Relaxed structures from a DFT study of Bi on Si's site in Si3N4 (P31c)

They can include metastable forms and reference structures, such as a clean host or a free molecule. Learned potentials proposed many of the starting structures, and made any amorphous part.

A periodic cell (BiN48Si35, charge -5), relaxed in r2SCAN:
84
Lattice="3.8763 -6.7139 5.6197 -7.7525 0 5.6197 -3.8763 -6.7139 -5.6197" pbc="T T T"
N -3.716 -6.815 -4.108
Si -5.466 -7.026 -3.878
N -2.617 -8.875 -2.62
N -2.628 -4.544 -2.6
N -6.588 -7.084 -2.454
Si -5.519 -6.008 -1.434
N -8.852 -6.479 -1.261
N -1.036 -6.343 -1.299
N -1.146 -2.622 -1.277
N -4.934 -9.334 -1.248
Si -3.497 -8.312 -1.2
N -3.901 -6.637 -1.244
Si -2.583 -5.54 -1.191
N -5.725 -4.272 -1.092
Si -7.887 -7.241 -0.053
Si -6.11 -9.582 0.011
Si -0.382 -7.36 -0.003
Si -2.281 -2.82 0.045
N -2.519 -8.308 0.137
Si -5.265 -3.174 0.058
N -6.278 -6.671 0.167
N -2.669 -4.521 0.224
Bi -1.659 -10.441 0.41
N -5.52 -8.986 1.542
N -8.677 -7.083 1.517
N -1.628 -2.25 1.537
Si 0.224 -11.757 1.644
Si -10.22 -7.889 1.593
Si -5.502 -7.216 1.6
N -1.046 -6.928 1.586
N -5.009 -3.981 1.575
Si -2.582 -7.713 1.689
N -3.911 -6.58 1.719
Si -3.556 -4.92 1.662
N -1.339 -12.073 2.478
N -7.748 -4.465 2.474
N 0.024 -4.474 2.501
N -3.896 -11.222 2.639
Si 1.629 -3.848 2.709
Si -5.193 -10.139 2.847
Si -7.972 -6.162 2.802
Si -0.207 -6.16 2.837
Si -6.196 -3.795 2.786
Si -9.114 -3.428 2.782
Si -1.296 -3.377 2.803
Si -4.142 -12.929 2.869
Si -2.268 -10.524 2.862
N -6.469 -11.303 3.028
N 1.314 -6.934 3.033
N -6.329 -6.661 3.02
N -6.558 -2.117 3.004
N -2.789 -8.73 3.059
N -2.61 -4.524 3.056
N 2.55 -4.722 3.741
Si 2.289 -6.242 4.308
N -5.556 -4.376 4.283
N -5.052 -9.278 4.355
N -1.038 -6.355 4.37
Si -6.446 -12.29 4.484
Si -3.616 -8.343 4.473
N -3.909 -6.628 4.516
Si -5.554 -6.11 4.474
Si -2.568 -5.529 4.487
Si -7.413 -1.72 4.459
N -3.79 -2.219 5.248
N -7.695 -8.934 5.255
N -0.002 -8.891 5.364
Si -5.142 -3.236 5.505
Si -6.213 -9.629 5.61
Si -0.204 -7.196 5.646
N -6.407 -6.678 5.843
N 1.45 -6.699 5.79
N -6.433 -2.154 5.777
N -6.324 -11.326 5.863
N -2.66 -8.723 5.86
N -2.653 -4.543 5.882
N -5.024 -4.011 6.994
N -5.51 -9.027 7.116
N -1.089 -6.946 7.138
Si -5.578 -7.307 7.22
Si -2.611 -7.757 7.271
N -3.95 -6.671 7.287
Si -3.642 -4.957 7.351
N -3.838 -6.779 10.058

A periodic cell (BiN48Si35, charge -4, atomic moments summing to 0.6 μB), relaxed in r2SCAN:
84
Lattice="3.8763 -6.7139 5.6197 -7.7525 0 5.6197 -3.8763 -6.7139 -5.6197" pbc="T T T"
N -3.697 -6.845 -4.079
Si -5.458 -7.014 -3.884
N -2.606 -8.883 -2.591
N -2.595 -4.551 -2.578
N -6.556 -7.007 -2.45
Si -5.502 -5.988 -1.403
N -4.959 -9.322 -1.259
N -1.021 -6.341 -1.267
N -1.14 -2.618 -1.262
Si -3.535 -8.309 -1.204
N -3.888 -6.619 -1.243
N -8.833 -6.402 -1.232
Si -2.562 -5.535 -1.154
N -5.693 -4.258 -1.116
Si -6.116 -9.568 0.016
Si -0.279 -7.274 0.024
Si -7.881 -7.216 -0.039
Si -5.255 -3.167 0.061
Si -2.28 -2.808 0.056
N -2.681 -8.394 0.2
N -6.267 -6.65 0.179
N -2.661 -4.51 0.24
Bi -1.649 -10.341 0.38
N -8.674 -7.069 1.534
N -1.636 -2.23 1.548
N -5.537 -8.972 1.556
Si -10.195 -7.915 1.616
Si -5.499 -7.207 1.613
N -1.054 -6.928 1.571
N -5.005 -3.976 1.574
Si 0.297 -11.833 1.717
Si -2.598 -7.71 1.709
N -3.909 -6.568 1.733
Si -3.554 -4.911 1.675
N -1.298 -12.018 2.4
N -7.736 -4.461 2.488
N 0.023 -4.472 2.502
N -3.867 -11.183 2.595
Si 1.632 -3.856 2.718
Si -2.235 -10.487 2.849
Si -5.186 -10.123 2.849
Si -7.96 -6.158 2.821
Si -0.216 -6.158 2.84
Si -6.182 -3.786 2.792
Si -9.089 -3.419 2.804
Si -1.304 -3.374 2.802
Si -4.132 -12.883 2.874
N -6.46 -11.291 3.043
N 1.311 -6.93 3.035
N -6.321 -6.66 3.041
N -6.547 -2.111 3.02
N -2.783 -8.721 3.087
N -2.608 -4.523 3.063
N 2.558 -4.722 3.761
Si 2.284 -6.246 4.311
N -5.536 -4.365 4.288
N -5.053 -9.299 4.386
N -1.034 -6.351 4.376
Si -6.474 -12.284 4.487
Si -3.615 -8.344 4.501
N -3.896 -6.628 4.531
Si -5.525 -6.091 4.474
Si -2.56 -5.521 4.498
Si -7.405 -1.722 4.475
N -7.709 -8.881 5.302
N -3.792 -2.193 5.251
N 0.003 -8.882 5.366
Si -5.129 -3.228 5.514
Si -6.231 -9.605 5.637
Si -0.2 -7.188 5.655
N 1.453 -6.683 5.796
N -6.425 -2.153 5.791
N -6.48 -11.308 5.891
N -2.654 -8.725 5.879
N -6.363 -6.651 5.862
N -2.651 -4.53 5.89
N -5.014 -4.002 7.007
N -5.507 -9.027 7.132
Si -5.55 -7.301 7.244
N -1.072 -6.936 7.157
Si -2.592 -7.752 7.287
N -3.93 -6.665 7.306
Si -3.63 -4.947 7.358
N -3.84 -6.783 10.073

A periodic cell (BiN48Si35, charge +1), relaxed in HSE06:
84
Lattice="3.8763 -6.7139 5.6197 -7.7525 0 5.6197 -3.8763 -6.7139 -5.6197" pbc="T T T"
N -3.856 -6.755 -3.962
N -2.66 -8.896 -2.579
N -6.334 -6.679 -2.581
N -2.574 -4.605 -2.576
N -5.055 -9.339 -1.304
N -8.787 -6.382 -1.26
N -1.029 -6.383 -1.267
N -1.155 -2.615 -1.267
Si -3.634 -8.373 -1.218
N -3.895 -6.673 -1.191
N -5.613 -4.39 -1.199
Si -5.528 -6.117 -1.146
Si -2.556 -5.576 -1.144
Bi -1.322 -10.064 -0.07
Si -6.182 -9.59 0
Si -7.978 -7.257 0.008
Si -0.183 -7.151 0.012
Si -5.223 -3.25 0.034
Si -2.308 -2.882 0.006
N -2.801 -8.703 0.236
N -6.337 -6.737 0.232
N -2.679 -4.566 0.232
N -5.574 -9.02 1.538
N -8.782 -7.017 1.544
N -1.045 -7.036 1.518
N -5.03 -4.069 1.546
N -1.692 -2.311 1.535
Si -10.29 -7.866 1.647
Si 0.37 -11.789 1.709
Si -2.599 -7.785 1.675
Si -5.524 -7.288 1.658
N -3.907 -6.68 1.674
Si -3.578 -4.991 1.656
Si -1.631 -0.581 1.657
N -1.12 -10.918 1.763
N -0.055 -4.516 2.418
N -3.879 -11.183 2.495
N -7.735 -4.476 2.499
Si 1.501 -3.867 2.658
Si -4.099 -12.868 2.821
Si -5.229 -10.151 2.805
Si -7.972 -6.154 2.819
Si -0.245 -6.199 2.809
Si -6.172 -3.818 2.807
Si -1.376 -3.456 2.792
Si -9.065 -3.434 2.822
Si -2.341 -10.537 2.913
N -6.522 -11.298 3.037
N -2.656 -8.836 3.035
N 1.363 -6.828 3.002
N -6.336 -6.691 3.048
N -2.644 -4.602 3.038
N -6.542 -2.137 3.033
N 2.13 -4.628 4.08
N -4.973 -9.362 4.343
N -5.541 -4.39 4.318
Si -6.454 -12.313 4.444
N -1.028 -6.4 4.35
Si 2.228 -6.315 4.389
Si -5.488 -6.114 4.446
Si -3.536 -8.399 4.465
N -3.869 -6.708 4.47
Si -2.558 -5.581 4.463
Si -7.418 -1.729 4.466
N -7.557 -8.785 5.212
N 0.001 -8.943 5.315
N -3.868 -2.219 5.294
Si -6.084 -9.602 5.623
Si -0.233 -7.263 5.634
Si -5.197 -3.268 5.58
N -6.641 -11.261 5.825
N 1.426 -6.742 5.84
N -2.663 -4.563 5.843
N -6.488 -2.135 5.845
N -2.612 -8.795 5.853
N -6.302 -6.652 5.865
N -5.504 -9.04 7.142
N -5.036 -4.098 7.092
Si -5.491 -7.303 7.244
N -1.027 -7.004 7.167
Si -2.555 -7.821 7.282
N -3.875 -6.702 7.289
Si -3.565 -5.002 7.259
N -3.868 -6.752 10.082

A periodic cell (BiN48Si35, charge -1), relaxed in HSE06:
84
Lattice="3.8763 -6.7139 5.6197 -7.7525 0 5.6197 -3.8763 -6.7139 -5.6197" pbc="T T T"
N -3.859 -6.714 -3.997
N -2.681 -8.854 -2.616
N -6.333 -6.704 -2.578
N -2.648 -4.555 -2.621
N -1.612 -11.293 -1.455
N -5.011 -9.306 -1.294
N -1.035 -6.359 -1.286
N -1.142 -2.632 -1.295
Si -3.546 -8.316 -1.207
N -3.88 -6.635 -1.215
N -8.783 -6.41 -1.249
Si -5.508 -6.124 -1.151
Si -2.547 -5.538 -1.194
N -5.587 -4.393 -1.142
Si -6.164 -9.576 -0.004
Si -7.963 -7.264 0.015
Si -0.21 -7.314 -0.044
Si -2.277 -2.885 -0.006
Si -5.206 -3.249 0.072
Bi -2.921 -10.852 0.225
N -2.768 -8.697 0.221
N -6.31 -6.762 0.225
N -2.666 -4.557 0.219
N -5.552 -9.033 1.548
N -8.761 -7.026 1.539
N -1.033 -6.996 1.504
N -1.661 -2.307 1.524
Si 0.255 -11.691 1.616
Si -10.298 -7.833 1.631
Si -2.54 -7.818 1.637
N -5.002 -4.069 1.575
Si -1.605 -0.571 1.645
N -1.281 -10.95 1.694
Si -5.482 -7.285 1.663
N -3.868 -6.681 1.687
Si -3.538 -5 1.656
N -7.743 -4.471 2.486
N 0.035 -4.486 2.496
N -3.858 -11.167 2.63
Si -7.969 -6.156 2.821
Si -0.203 -6.189 2.772
Si -6.175 -3.831 2.813
Si 1.627 -3.83 2.781
Si -9.103 -3.429 2.759
Si -1.302 -3.437 2.797
Si -4.098 -12.878 2.86
Si -5.239 -10.131 2.867
N -6.476 -11.336 3.023
Si -2.263 -10.506 2.983
N 1.383 -6.855 2.99
N -6.314 -6.658 3.026
N -2.591 -4.584 3.029
N -6.519 -2.141 3.018
N -2.642 -8.819 3.062
N -1.002 -6.401 4.337
Si 2.294 -6.262 4.316
N -5.541 -4.382 4.332
N -5.009 -9.331 4.368
Si -2.54 -5.581 4.446
Si -7.407 -1.74 4.444
Si -6.454 -12.295 4.476
Si -3.564 -8.397 4.475
N -3.863 -6.691 4.473
Si -5.504 -6.116 4.468
N -7.698 -8.862 5.154
N 0.019 -8.951 5.328
N -3.853 -2.225 5.29
Si -6.294 -9.569 5.578
Si -0.218 -7.278 5.614
Si -5.195 -3.264 5.6
N -6.565 -11.289 5.841
N 1.454 -6.758 5.798
N -2.629 -4.56 5.832
N -6.475 -2.121 5.829
N -2.593 -8.784 5.852
N -6.332 -6.628 5.86
N -5.529 -9.037 7.096
N -4.991 -4.067 7.118
Si -5.512 -7.317 7.201
N -1.006 -6.983 7.158
Si -2.551 -7.808 7.277
N -3.875 -6.7 7.269
Si -3.542 -5.002 7.259
N -3.835 -6.773 10.049

A periodic cell (BiN48Si35, charge -2, net moment 1 μB), relaxed in HSE06:
84
Lattice="3.8763 -6.7139 5.6197 -7.7525 0 5.6197 -3.8763 -6.7139 -5.6197" pbc="T T T"
N -3.855 -6.714 -4.005
N -2.674 -8.841 -2.619
N -6.334 -6.692 -2.595
N -2.601 -4.585 -2.616
N -1.531 -11.319 -1.455
N -5.116 -9.21 -1.335
N -8.786 -6.419 -1.257
N -1.021 -6.363 -1.276
N -1.134 -2.64 -1.298
Si -3.556 -8.36 -1.197
N -3.875 -6.65 -1.217
Si -5.5 -6.126 -1.166
Si -2.543 -5.557 -1.189
N -5.604 -4.396 -1.15
Si -6.188 -9.558 -0.012
Si -7.966 -7.257 0.012
Si -0.211 -7.322 -0.034
Si -2.279 -2.882 -0.011
Bi -3.034 -10.825 0.074
Si -5.217 -3.26 0.057
N -2.779 -8.674 0.246
N -6.311 -6.76 0.219
N -2.663 -4.56 0.218
N -5.563 -9.03 1.547
N -8.76 -7.018 1.537
N -1.029 -6.991 1.515
N -1.664 -2.309 1.517
Si 0.264 -11.684 1.629
Si -10.3 -7.829 1.63
N -4.997 -4.067 1.571
Si -1.602 -0.566 1.635
N -1.204 -10.912 1.718
Si -2.539 -7.814 1.655
Si -5.483 -7.283 1.657
N -3.872 -6.673 1.701
Si -3.535 -4.998 1.653
N -7.725 -4.473 2.482
N 0.025 -4.479 2.495
N -3.867 -11.16 2.665
Si -7.97 -6.155 2.825
Si -0.198 -6.18 2.777
Si -6.163 -3.833 2.814
Si 1.617 -3.826 2.841
Si -9.089 -3.439 2.761
Si -1.315 -3.422 2.804
Si -4.094 -12.861 2.854
Si -2.25 -10.514 2.933
Si -5.233 -10.13 2.87
N -6.474 -11.335 3.023
N 1.384 -6.856 2.995
N -6.313 -6.659 3.026
N -2.595 -4.584 3.031
N -6.509 -2.146 3.018
N -2.645 -8.819 3.068
N -1.004 -6.402 4.34
Si 2.313 -6.274 4.324
N -5.541 -4.386 4.339
N -5.019 -9.313 4.369
Si -7.399 -1.75 4.446
Si -6.453 -12.296 4.476
Si -3.563 -8.402 4.474
N -3.861 -6.692 4.48
Si -5.503 -6.122 4.47
Si -2.541 -5.578 4.451
N -7.693 -8.864 5.157
N 0.01 -8.961 5.32
N -3.882 -2.223 5.309
Si -6.293 -9.576 5.583
Si -0.208 -7.284 5.611
Si -5.209 -3.274 5.623
N -6.537 -11.296 5.847
N 1.469 -6.809 5.775
N -2.645 -4.55 5.831
N -6.486 -2.132 5.838
N -2.598 -8.788 5.857
N -6.328 -6.633 5.865
N -5.524 -9.041 7.103
N -5.009 -4.07 7.139
Si -5.51 -7.319 7.208
N -1.002 -6.984 7.154
Si -2.545 -7.807 7.278
N -3.872 -6.7 7.273
Si -3.555 -4.994 7.269
N -3.817 -6.791 10.049

A periodic cell (BiN48Si35, charge -3), relaxed in HSE06:
84
Lattice="3.8763 -6.7139 5.6197 -7.7525 0 5.6197 -3.8763 -6.7139 -5.6197" pbc="T T T"
N -3.847 -6.719 -3.989
N -2.678 -8.849 -2.628
N -6.331 -6.706 -2.566
N -2.659 -4.564 -2.618
N -4.994 -9.339 -1.267
N -1.04 -6.348 -1.278
N -1.139 -2.658 -1.291
Si -3.528 -8.342 -1.2
N -3.878 -6.648 -1.211
N -8.789 -6.451 -1.221
Si -5.497 -6.109 -1.151
Si -2.561 -5.539 -1.187
N -5.512 -4.373 -1.17
Si -6.152 -9.651 0.046
Si -7.935 -7.269 0.015
Si -0.23 -7.312 -0.027
Si -2.275 -2.875 0.006
Bi -3.058 -10.88 0.093
Si -5.196 -3.229 0.052
N -2.782 -8.682 0.237
N -6.299 -6.72 0.244
N -2.668 -4.551 0.23
N -8.743 -7.044 1.543
N -1.054 -6.989 1.519
N -1.653 -2.306 1.537
Si 0.233 -11.69 1.607
N -1.29 -10.965 1.641
N -5.562 -9.026 1.584
Si -10.288 -7.846 1.609
Si -2.561 -7.82 1.643
N -5.006 -4.06 1.555
Si -1.602 -0.555 1.649
Si -5.487 -7.285 1.676
N -3.88 -6.667 1.708
Si -3.54 -4.991 1.676
N -7.761 -4.48 2.464
N 0.033 -4.504 2.493
N -3.823 -11.173 2.823
Si -7.974 -6.164 2.825
Si -0.226 -6.2 2.809
Si -6.194 -3.829 2.776
Si 1.641 -3.829 2.76
Si -9.12 -3.44 2.76
Si -1.296 -3.449 2.816
Si -4.113 -12.856 2.893
Si -2.245 -10.512 2.935
Si -5.19 -10.147 2.886
N -6.341 -11.393 3.02
N 1.315 -6.931 3.049
N -6.323 -6.655 3.043
N -6.541 -2.146 2.992
N -2.642 -8.815 3.066
N -2.599 -4.581 3.053
Si 2.324 -6.197 4.277
N -5.549 -4.373 4.281
N -5.027 -9.288 4.38
N -1.03 -6.379 4.374
Si -7.413 -1.744 4.431
Si -6.446 -12.311 4.487
Si -3.569 -8.386 4.476
N -3.879 -6.686 4.485
Si -5.512 -6.104 4.488
Si -2.575 -5.544 4.532
N -7.713 -8.857 5.159
N -3.794 -2.2 5.236
N 0.029 -8.923 5.346
Si -5.157 -3.214 5.502
Si -6.305 -9.569 5.573
Si -0.203 -7.238 5.64
N -6.558 -11.289 5.846
N 1.48 -6.75 5.79
N -6.452 -2.092 5.782
N -2.593 -8.773 5.851
N -6.353 -6.621 5.881
N -2.731 -4.571 5.906
N -5.064 -3.942 6.988
N -5.564 -9.048 7.106
Si -5.551 -7.327 7.24
N -1.004 -6.987 7.184
Si -2.575 -7.771 7.271
N -3.928 -6.713 7.3
Si -3.814 -4.96 7.588
N -4.925 -4.794 9.116
N -3.823 -6.802 10.092

A periodic cell (BiN48Si35, charge -4, net moment 1 μB), relaxed in HSE06:
84
Lattice="3.8763 -6.7139 5.6197 -7.7525 0 5.6197 -3.8763 -6.7139 -5.6197" pbc="T T T"
N -3.864 -6.719 -3.984
N -2.68 -8.827 -2.645
N -6.341 -6.71 -2.57
N -2.649 -4.581 -2.613
N -5.042 -9.278 -1.289
N -1.033 -6.342 -1.267
N -1.148 -2.661 -1.286
Si -3.516 -8.376 -1.181
N -3.878 -6.661 -1.204
N -8.778 -6.415 -1.23
Si -5.499 -6.13 -1.159
Si -2.566 -5.546 -1.173
N -5.567 -4.398 -1.169
Bi -2.987 -10.988 0.004
Si -6.163 -9.629 0.024
Si -0.23 -7.309 -0.011
Si -7.94 -7.25 0.008
Si -2.294 -2.835 0.017
Si -5.239 -3.265 0.055
N -2.726 -8.658 0.24
N -6.302 -6.719 0.248
N -2.672 -4.545 0.232
N -8.747 -7.03 1.538
N -1.032 -6.984 1.545
Si 0.235 -11.694 1.612
N -5.565 -9.019 1.57
Si -10.299 -7.827 1.599
Si -2.545 -7.813 1.644
N -5.02 -4.073 1.565
N -1.64 -2.365 1.57
N -1.247 -10.919 1.665
Si -5.485 -7.28 1.676
N -3.879 -6.665 1.717
Si -3.537 -4.99 1.676
Si -1.607 -0.621 1.671
N -7.767 -4.477 2.462
N 0.049 -4.51 2.541
N -3.816 -11.159 2.742
Si -7.978 -6.161 2.831
Si -0.194 -6.207 2.84
Si -6.208 -3.821 2.78
Si 1.661 -3.8 2.752
Si -1.292 -3.47 2.846
Si -9.127 -3.437 2.772
Si -4.114 -12.845 2.867
Si -2.242 -10.501 2.923
Si -5.184 -10.143 2.864
N -6.319 -11.396 2.996
N -6.325 -6.655 3.046
N -6.562 -2.137 2.998
N -2.642 -8.806 3.074
N 1.348 -6.905 3.078
N -2.596 -4.602 3.063
N -5.559 -4.367 4.275
N -5.02 -9.302 4.371
N -1.021 -6.404 4.394
Si 2.307 -6.072 4.354
Si -7.448 -1.705 4.428
Si -6.449 -12.293 4.473
Si -3.572 -8.387 4.478
N -3.88 -6.686 4.492
Si -5.513 -6.099 4.496
Si -2.562 -5.556 4.541
N -7.69 -8.844 5.152
N -3.811 -2.18 5.219
N -0.026 -8.983 5.329
Si -5.181 -3.184 5.476
Si -6.294 -9.565 5.58
Si -0.198 -7.3 5.655
N -6.551 -11.284 5.848
N 1.493 -7.019 5.81
N -6.466 -2.061 5.765
N -2.622 -8.792 5.863
N -6.348 -6.617 5.891
N -2.717 -4.554 5.895
N -5.074 -3.917 6.945
N -5.565 -9.039 7.118
N -1.014 -7.009 7.186
Si -2.589 -7.771 7.272
Si -5.546 -7.309 7.269
N -3.922 -6.7 7.288
Si -3.82 -4.933 7.571
N -4.869 -4.768 9.034
N -3.835 -6.762 10.102

A periodic cell (BiN48Si35, charge -5), relaxed in HSE06:
84
Lattice="3.8763 -6.7139 5.6197 -7.7525 0 5.6197 -3.8763 -6.7139 -5.6197" pbc="T T T"
N -3.86 -6.719 -3.99
N -2.667 -8.804 -2.621
N -6.345 -6.695 -2.607
N -2.656 -4.574 -2.629
N -5.038 -9.265 -1.264
N -1.044 -6.319 -1.266
N -1.127 -2.677 -1.305
N -3.889 -6.639 -1.22
N -8.764 -6.399 -1.246
Si -5.504 -6.119 -1.183
Si -2.582 -5.507 -1.156
N -5.601 -4.391 -1.192
Si -3.496 -8.371 -1.143
Bi -2.96 -11.097 -0.063
Si -6.165 -9.621 0.026
Si -0.273 -7.313 -0.008
Si -7.942 -7.244 -0.002
Si -5.272 -3.273 0.047
Si -2.308 -2.659 0.017
N -6.304 -6.711 0.232
N -2.685 -4.476 0.22
N -2.678 -8.523 0.254
N -8.749 -7.024 1.53
Si 0.228 -11.694 1.601
N -1.254 -10.914 1.634
N -5.568 -9 1.568
Si -10.296 -7.834 1.609
N -1.021 -6.951 1.562
N -5.032 -4.066 1.563
N -1.604 -2.402 1.623
Si -2.548 -7.753 1.663
Si -5.483 -7.255 1.667
N -3.892 -6.616 1.745
Si -3.525 -4.946 1.659
Si -1.579 -0.671 1.69
N -7.764 -4.479 2.451
N 0.075 -4.519 2.593
N -3.82 -11.132 2.71
Si -4.116 -12.821 2.834
Si -7.989 -6.155 2.833
Si -6.206 -3.828 2.787
Si -9.127 -3.441 2.767
Si -2.249 -10.476 2.89
Si -5.188 -10.13 2.851
Si -0.175 -6.21 2.852
Si 1.683 -3.79 2.889
Si -1.268 -3.487 2.886
N -6.311 -11.395 2.982
N -6.335 -6.65 3.043
N -6.54 -2.146 2.999
N -2.652 -8.784 3.075
N 1.352 -6.944 3.068
N -2.597 -4.593 3.071
N -5.565 -4.369 4.296
N -5.031 -9.3 4.362
N -1.045 -6.427 4.376
Si 2.32 -6.155 4.363
Si -7.429 -1.734 4.425
Si -6.453 -12.296 4.458
Si -3.583 -8.384 4.48
N -3.893 -6.685 4.501
Si -5.527 -6.103 4.499
Si -2.571 -5.558 4.535
N -7.693 -8.839 5.14
N -3.82 -2.182 5.229
N -0.098 -8.979 5.304
Si -5.18 -3.199 5.52
Si -6.303 -9.567 5.57
Si -0.187 -7.279 5.647
N 1.572 -7.359 5.742
N -6.557 -11.287 5.834
N -6.464 -2.074 5.778
N -2.665 -8.812 5.874
N -6.362 -6.627 5.887
N -2.721 -4.551 5.889
N -5.071 -3.896 7.008
N -5.563 -9.051 7.1
N -1.019 -7.015 7.18
Si -2.591 -7.783 7.268
Si -5.55 -7.322 7.254
N -3.924 -6.711 7.282
Si -3.83 -4.945 7.587
N -4.841 -4.831 9.057
N -3.802 -6.795 10.098

A periodic cell (BiN48Si35, net moment 1 μB), relaxed in HSE06:
84
Lattice="3.8763 -6.7139 5.6197 -7.7525 0 5.6197 -3.8763 -6.7139 -5.6197" pbc="T T T"
N -3.864 -6.71 -3.998
N -2.671 -8.853 -2.622
N -6.333 -6.701 -2.577
N -2.653 -4.553 -2.619
N -1.611 -11.273 -1.443
N -4.993 -9.307 -1.281
N -1.049 -6.353 -1.29
N -1.144 -2.628 -1.283
Si -3.527 -8.316 -1.212
N -3.882 -6.642 -1.21
N -8.787 -6.405 -1.244
Si -2.569 -5.53 -1.192
Si -5.512 -6.128 -1.148
N -5.579 -4.395 -1.144
Si -6.163 -9.576 -0.004
Si -7.968 -7.266 0.015
Si -0.271 -7.23 -0.014
Si -2.279 -2.885 0.005
Si -5.204 -3.253 0.074
Bi -2.95 -10.856 0.228
N -2.65 -8.685 0.182
N -6.315 -6.764 0.225
N -2.665 -4.559 0.224
N -5.528 -9.034 1.542
N -8.77 -7.019 1.536
N -1.034 -6.998 1.527
N -1.662 -2.304 1.531
Si 0.244 -11.694 1.628
Si -10.303 -7.831 1.626
Si -2.55 -7.824 1.637
N -5.006 -4.075 1.578
Si -1.609 -0.57 1.648
N -1.276 -10.924 1.681
Si -5.484 -7.285 1.655
N -3.869 -6.686 1.679
Si -3.54 -4.999 1.66
N -7.746 -4.472 2.491
N 0.03 -4.485 2.499
N -3.855 -11.172 2.636
Si -7.973 -6.155 2.809
Si -0.205 -6.178 2.798
Si -6.177 -3.829 2.816
Si 1.622 -3.83 2.777
Si -9.099 -3.436 2.791
Si -1.304 -3.432 2.804
Si -4.098 -12.884 2.865
Si -5.235 -10.138 2.856
N -6.484 -11.326 3.023
Si -2.259 -10.51 2.983
N 1.386 -6.837 2.988
N -6.324 -6.673 3.021
N -2.591 -4.584 3.033
N -6.525 -2.142 3.02
N -2.647 -8.823 3.054
N -1.006 -6.401 4.347
Si 2.296 -6.25 4.324
N -5.554 -4.393 4.338
N -5.004 -9.327 4.366
Si -5.504 -6.123 4.446
Si -7.408 -1.737 4.448
Si -6.456 -12.298 4.465
Si -3.547 -8.389 4.473
N -3.867 -6.692 4.471
Si -2.543 -5.577 4.451
N -7.588 -8.791 5.097
N 0.019 -8.951 5.334
N -3.854 -2.229 5.296
Si -6.183 -9.614 5.615
Si -0.22 -7.28 5.623
Si -5.199 -3.269 5.601
N -6.59 -11.275 5.834
N -6.346 -6.71 5.822
N 1.448 -6.742 5.803
N -2.629 -4.56 5.836
N -6.475 -2.12 5.829
N -2.593 -8.787 5.852
N -5.526 -9.043 7.12
N -5.003 -4.086 7.113
Si -5.509 -7.319 7.213
N -1.011 -6.984 7.164
Si -2.551 -7.811 7.279
N -3.88 -6.703 7.263
Si -3.545 -5.004 7.255
N -3.837 -6.768 10.051

A periodic cell (BiN48Si35, charge +1), relaxed in DD-RSH-CAM:
84
Lattice="3.8763 -6.7139 5.6197 -7.7525 0 5.6197 -3.8763 -6.7139 -5.6197" pbc="T T T"
N -3.857 -6.754 -3.967
N -2.671 -8.896 -2.587
N -6.331 -6.671 -2.588
N -2.568 -4.614 -2.582
N -5.056 -9.339 -1.3
N -8.786 -6.386 -1.258
N -1.027 -6.384 -1.264
N -1.156 -2.616 -1.265
Si -3.635 -8.373 -1.22
N -3.895 -6.674 -1.195
N -5.611 -4.39 -1.198
Si -5.527 -6.118 -1.149
Si -2.556 -5.578 -1.147
Bi -1.324 -10.062 -0.061
Si -6.183 -9.591 0.003
Si -7.977 -7.259 0.011
Si -0.181 -7.152 0.015
Si -5.223 -3.251 0.037
Si -2.31 -2.883 0.009
N -2.791 -8.694 0.228
N -6.334 -6.748 0.225
N -2.689 -4.565 0.225
N -5.573 -9.022 1.541
N -8.782 -7.016 1.546
N -1.044 -7.033 1.52
N -5.033 -4.07 1.549
N -1.692 -2.314 1.537
Si -10.291 -7.864 1.643
Si 0.368 -11.79 1.707
Si -2.6 -7.783 1.671
Si -5.522 -7.288 1.655
N -3.907 -6.679 1.669
Si -3.579 -4.992 1.653
Si -1.631 -0.583 1.653
N -1.121 -10.919 1.765
N -0.052 -4.515 2.437
N -3.879 -11.184 2.512
N -7.735 -4.475 2.515
Si 1.502 -3.867 2.665
Si -4.099 -12.869 2.824
Si -5.227 -10.152 2.809
Si -7.971 -6.153 2.821
Si -0.244 -6.197 2.812
Si -6.173 -3.818 2.811
Si -1.375 -3.456 2.796
Si -9.065 -3.436 2.825
Si -2.34 -10.538 2.917
N -6.514 -11.306 3.03
N -2.667 -8.839 3.028
N 1.368 -6.813 2.995
N -6.332 -6.681 3.04
N -2.637 -4.608 3.031
N -6.552 -2.139 3.026
N 2.134 -4.621 4.088
N -4.978 -9.359 4.346
N -5.54 -4.388 4.322
Si -6.454 -12.315 4.441
N -1.027 -6.402 4.352
Si 2.229 -6.31 4.385
Si -5.486 -6.112 4.443
Si -3.538 -8.398 4.462
N -3.869 -6.708 4.464
Si -2.558 -5.582 4.459
Si -7.42 -1.727 4.461
N -7.56 -8.787 5.234
N 0.001 -8.944 5.33
N -3.869 -2.221 5.311
Si -6.085 -9.601 5.627
Si -0.232 -7.265 5.636
Si -5.199 -3.267 5.586
N -6.65 -11.259 5.819
N -2.606 -8.79 5.845
N 1.429 -6.753 5.832
N -2.674 -4.562 5.835
N -6.483 -2.127 5.837
N -6.298 -6.661 5.858
N -5.506 -9.041 7.145
N -5.038 -4.098 7.097
Si -5.49 -7.303 7.242
N -1.026 -7.004 7.168
Si -2.555 -7.82 7.277
N -3.874 -6.702 7.282
Si -3.566 -5.004 7.255
N -3.869 -6.752 10.075
